Relaxed structures: Rb3TaO8

One point defect at a time was put into Rb3TaO8: O vacancy (site 1 of 2); Rb vacancy (8-fold site); Rb vacancy (12-fold site). The perfect cell has 24 atoms. Its lattice was held, and the atoms relaxed.

Rb3TaO8 (I-42m), relaxed in r2SCAN (VASP):
{"group": "I-42m", "cell": {"a": 7.103, "c": 7.976}, "sites": [["O", "8i", 0.1351, 0.1351, 0.1855], ["O", "8i", 0.2049, 0.2049, 0.0183], ["Rb", "2b", 0, 0, 0.5], ["Rb", "4d", 0, 0.5, 0.25], ["Ta", "2a", 0, 0, 0]]}

A neutral O vacancy (site 1 of 2) in Rb3TaO8 (I-42m), 24-atom cell, relaxed in r2SCAN (VASP):
23
Lattice="0 7.1027 0 7.1027 0 0 0 0 -7.976" pbc="T T T"
O 5.565 1.403 -7.802
O 1.403 5.565 -7.802
O 6.217 1.02 -6.501
O 1.02 6.217 -6.501
Rb 7.072 3.643 -5.979
Rb 3.643 7.072 -5.979
O 2.522 2.522 -5.473
O 4.444 4.444 -5.538
O 4.966 4.966 -4.222
O 2.057 2.057 -4.117
Rb 0.018 0.018 -4.019
Ta 3.51 3.51 -4.026
O 4.973 2.062 -3.884
O 2.062 4.973 -3.884
O 4.486 2.565 -2.55
O 2.565 4.486 -2.55
Rb 7.056 3.55 -1.986
Rb 3.55 7.056 -1.986
O 6.266 6.266 -1.596
O 1.213 1.213 -0.761
O 5.649 5.649 -0.356
Rb 3.454 3.454 -0.058
Ta 0.041 0.041 -0.004

A neutral O vacancy (site 1 of 2) in Rb3TaO8 (I-42m), 24-atom cell, relaxed in LDA (VASP):
23
Lattice="0 6.9385 0 6.9385 0 0 0 0 -7.6608" pbc="T T T"
O 5.407 1.385 -7.485
O 1.385 5.407 -7.485
O 6.067 1.03 -6.207
O 1.03 6.067 -6.207
Rb 6.922 3.574 -5.719
Rb 3.574 6.922 -5.719
O 4.371 4.371 -5.365
O 2.459 2.459 -5.32
O 4.883 4.883 -4.066
O 1.994 1.994 -3.989
Ta 3.436 3.436 -3.872
Rb 0.025 0.025 -3.84
O 4.888 1.997 -3.719
O 1.997 4.888 -3.719
O 4.399 2.486 -2.405
O 2.486 4.399 -2.405
Rb 6.895 3.453 -1.907
Rb 3.453 6.895 -1.907
O 6.065 6.065 -1.563
O 1.179 1.179 -0.826
O 5.483 5.483 -0.321
Rb 3.392 3.392 -0.057
Ta 0.028 0.028 -0.011

A neutral Rb vacancy (8-fold site) in Rb3TaO8 (I-42m), 24-atom cell, spin-polarized, relaxed in r2SCAN (VASP):
{"group": "P-42m", "cell": {"a": 7.103, "c": 7.976}, "sites": [["O", "4n", 0.1413, 0.1413, 0.1775], ["O", "4n", 0.2049, 0.2049, 0.0102], ["O", "4n", 0.296, 0.296, 0.5192], ["O", "4n", 0.3652, 0.3652, 0.6854], ["Rb", "1d", 0.5, 0.5, 0], ["Rb", "4m", 0, 0.5, 0.2729], ["Ta", "1a", 0, 0, 0], ["Ta", "1b", 0.5, 0.5, 0.5]]}

A neutral Rb vacancy (8-fold site) in Rb3TaO8 (I-42m), 24-atom cell, spin-polarized, relaxed in LDA (VASP):
{"group": "P-42m", "cell": {"a": 6.938, "c": 7.661}, "sites": [["O", "4n", 0.1437, 0.1437, 0.1845], ["O", "4n", 0.2085, 0.2085, 0.0126], ["O", "4n", 0.2927, 0.2927, 0.5214], ["O", "4n", 0.3624, 0.3624, 0.6918], ["Rb", "1d", 0.5, 0.5, 0], ["Rb", "4m", 0, 0.5, 0.2715], ["Ta", "1a", 0, 0, 0], ["Ta", "1b", 0.5, 0.5, 0.5]]}

A neutral Rb vacancy (12-fold site) in Rb3TaO8 (I-42m), 24-atom cell, spin-polarized, relaxed in r2SCAN (VASP):
{"group": "P-4", "cell": {"a": 7.103, "c": 7.976}, "sites": [["O", "4h", 0.1328, 0.3643, 0.0541], ["O", "4h", 0.1386, 0.6384, 0.4218], ["O", "4h", 0.1996, 0.7106, 0.2586], ["O", "4h", 0.2026, 0.2948, 0.221], ["Rb", "1a", 0, 0, 0], ["Rb", "1b", 0, 0, 0.5], ["Rb", "1c", 0.5, 0.5, 0], ["Rb", "2g", 0, 0.5, 0.7355], ["Ta", "2g", 0, 0.5, 0.2386]]}

A neutral Rb vacancy (12-fold site) in Rb3TaO8 (I-42m), 24-atom cell, spin-polarized, relaxed in LDA (VASP):
{"group": "P-4", "cell": {"a": 6.938, "c": 7.661}, "sites": [["O", "4h", 0.1356, 0.3613, 0.0491], ["O", "4h", 0.1419, 0.6406, 0.4291], ["O", "4h", 0.203, 0.7137, 0.2603], ["O", "4h", 0.2058, 0.2905, 0.2192], ["Rb", "1a", 0, 0, 0], ["Rb", "1b", 0, 0, 0.5], ["Rb", "1c", 0.5, 0.5, 0], ["Rb", "2g", 0, 0.5, 0.7359], ["Ta", "2g", 0, 0.5, 0.2406]]}
